Crystal record: Nd2Pt3Ni4In16 (Cmmm)

The starting structure is that of Dy2Pt7In16 (Cmmm), with Dy replaced by Nd, and the Pt on one of its sites replaced by Ni.

VASP relaxed the atoms and the lattice in PBE, with PBE PAW potentials (Ni_pv, In_d, Nd_3, Pt), a 520 eV cutoff, Gaussian smearing of 0.1 eV and 3×3×6 k-points along the computed cell's own vectors. The spins are collinear and spin–orbit coupling is left out, so no moment has an orbital part. An atom's moment is the part within a sphere round it, so the atoms' moments needn't add up to the cell's.

Computing times, on virtual CPUs of a shared server
Method | k-points | Work | Runs | Total CPU time
PBE (VASP) | 3×3×6 | 1 cell of 25 atoms, relaxed | 4 | 8.7 h
A total includes any relaxation, mostly from another method's geometry, and further runs for band edges, spin states, other properties or references, whose cells and meshes can differ.

The 4f electrons of Nd are frozen in the core, as in Nd³⁺, so no computed moment includes theirs. By Hund's rules the free ion has 3.27 μB, from spin and orbit together, and a crystal's field can lower that. The PBE formation energy is against the pure elements, each relaxed by the same method, and has no fitted corrections. In a test on known compounds, such values lay typically 0.05 eV per atom from measured enthalpies, and over 0.18 in one case of ten. It doesn't show whether the crystal is stable against other compounds.

The crystal is orthorhombic, Cmmm (No. 65), with a = 12.173 Å, b = 20.230 Å, c = 4.420 Å. These and the sites are of the conventional cell, and the computed one has 25 atoms.

Element | Site | Position | Spin moment in PBE, without the 4f electrons of Nd (μB)
Ni | 8p | 0.2239, 0.1103, 0 | 0.00
In | 4g | 0.3632, 0, 0 | 0.00
In | 8q | 0.3665, 0.1130, 1/2 | 0.00
In | 8p | 0.1377, 0.2794, 0 | 0.00
In | 8q | 0.1280, 0.1621, 1/2 | 0.00
In | 4i | 0, 0.0770, 0 | 0.00
Nd | 4h | 0.1682, 0, 1/2 | 0.00
Pt | 2c | 0, 1/2, 1/2 | 0.00
Pt | 4j | 0, 0.2752, 1/2 | 0.00

Property | Method and value
Net spin moment of the 25-atom cell, without the 4f electrons of Nd | PBE gives 0.00 μB
Formation energy | PBE gives −0.342 eV/atom
Volume | PBE gives 21.77 Å³ per atom

In PBE the state given has no atom with a moment of 0.1 μB or more, and no gap or one of under 0.1 eV. Its spins started with sizes of 1.5 μB on Ni. The crystal was first relaxed from a start with parallel spins, and two other patterns of signs were then tried at that geometry. Both ended with much the same moments as the first. An order that wasn't tried may lie lower. The relaxation kept the symmetry of the atoms and their starting spins. Any distortions of under 0.02 Å were then averaged out.